Computed properties of RuBiCl (P3m1)

RuBiCl was derived from NbPCl (P3m1; itself made from NbS2 by substitution) by replacing P by Bi, then replacing Nb by Ru.

Structure relaxed by rev-vdW-DF2 in the program VASP.

Computing times, on virtual CPUs of a shared server
Method | k-points | One run
rev-vdW-DF2 (VASP) | 13×13×5 | 3.2 min on 1 CPU
One run is the wall time to compute the 3-atom cell from scratch, at fixed geometry with those k-points, plus any analysis of its bands, orbitals and charges, which differs between methods.

A machine-learned potential finds that this structure, once disturbed, distorts and gains at least 164 meV per atom. The spins were started parallel, and another order may lie lower.

The crystal is trigonal (P3m1). Its primitive cell in POSCAR format:
RuBiCl
1.0
3.4526 0 0
-1.7263 2.9901 0
0 0 6.7533
Bi Cl Ru
1 1 1
Direct
0.6667 0.3333 0.7298
0.3333 0.6667 0.2487
0 0 0.0215

Property | rev-vdW-DF2
Formation energy (eV/atom) | 0.086
Spin moment per atom (μB) | 0.67
Volume per atom (Å³) | 23.24

It has no band gap in rev-vdW-DF2.

In rev-vdW-DF2 it is unstable against its elements.